Relaxed structures: TaNbAsP

Films of TaNbAsP were cut with (010) or (100) faces. Each has the bulk's composition, and bare surfaces. Indices refer to the conventional cell of the ordered crystal (Imm2). The in-plane lattice was held at the bulk's, and all atoms relaxed.

The (010) surface of TaNbAsP (Imm2), 8.5 Å film, relaxed in PBEsol (GPAW):
20
Lattice="3.3618 0 0 0 11.4658 0 0 0 19.7753" pbc="T T F"
As 0 7.631 6.361
Nb 1.681 0.134 6.633
Ta 0 2.787 6.596
P 1.681 4.582 6.585
Nb 0 5.706 8.113
Ta 1.681 8.639 8.15
P 0 10.546 8.151
As 1.681 1.935 8.309
Ta 0 3.049 9.888
P 1.681 4.903 9.888
As 0 7.664 9.888
Nb 1.681 11.381 9.888
As 1.681 1.935 11.467
Ta 1.681 8.639 11.625
P 0 10.546 11.624
Nb 0 5.706 11.663
Nb 1.681 0.134 13.142
Ta 0 2.787 13.179
P 1.681 4.582 13.191
As 0 7.631 13.414
